Relaxed structures: Sc5SiTe4

In Sc5SiTe4, every Sc atom was replaced by Al or Ga. Each began in the structure of Sc5SiTe4, and the atoms and the lattice relaxed within its symmetry.

Al5SiTe4 (I4/m), relaxed in PBEsol:
{"group": "I4/m", "cell": {"a": 8.996, "c": 5.607}, "sites": [["Al", "2a", 0, 0, 0], ["Al", "8h", 0.0954, 0.734, 0.5], ["Si", "2b", 0, 0, 0.5], ["Te", "8h", 0.0952, 0.6949, 0]]}

Al5SiTe4 (I4/m), relaxed in HSE06:
{"group": "I4/m", "cell": {"a": 9.053, "c": 5.611}, "sites": [["Al", "2a", 0, 0, 0], ["Al", "8h", 0.0947, 0.7358, 0.5], ["Si", "2b", 0, 0, 0.5], ["Te", "8h", 0.0975, 0.6947, 0]]}

Ga5SiTe4 (I4/m), unstable to distortion according to a learned potential, relaxed in PBEsol:
{"group": "I4/m", "cell": {"a": 9.847, "c": 5.069}, "sites": [["Ga", "2a", 0, 0, 0], ["Ga", "8h", 0.1397, 0.7887, 0.5], ["Si", "2b", 0, 0, 0.5], ["Te", "8h", 0.0862, 0.6866, 0]]}

Ga5SiTe4 (I4/m), unstable to distortion according to a learned potential, relaxed in HSE06:
{"group": "I4/m", "cell": {"a": 10.147, "c": 5.047}, "sites": [["Ga", "2a", 0, 0, 0], ["Ga", "8h", 0.142, 0.7961, 0.5], ["Si", "2b", 0, 0, 0.5], ["Te", "8h", 0.0917, 0.6911, 0]]}

Al5SiTe4 (I4/m), held on the lattice of Sc5SiTe4, relaxed in r2SCAN:
{"group": "I4/m", "cell": {"a": 9.244, "c": 5.775}, "sites": [["Al", "2a", 0, 0, 0], ["Al", "8h", 0.0932, 0.7388, 0.5], ["Si", "2b", 0, 0, 0.5], ["Te", "8h", 0.1012, 0.6966, 0]]}

Al5SiTe4 (I4/m), held on the lattice of Sc5SiTe4, relaxed in PBEsol:
{"group": "I4/m", "cell": {"a": 9.094, "c": 5.7}, "sites": [["Al", "2a", 0, 0, 0], ["Al", "8h", 0.0949, 0.7346, 0.5], ["Si", "2b", 0, 0, 0.5], ["Te", "8h", 0.0964, 0.6954, 0]]}

Al5SiTe4 (I4/m), held on the lattice of Sc5SiTe4, relaxed in HSE06:
{"group": "I4/m", "cell": {"a": 9.211, "c": 5.741}, "sites": [["Al", "2a", 0, 0, 0], ["Al", "8h", 0.0942, 0.738, 0.5], ["Si", "2b", 0, 0, 0.5], ["Te", "8h", 0.1001, 0.6954, 0]]}
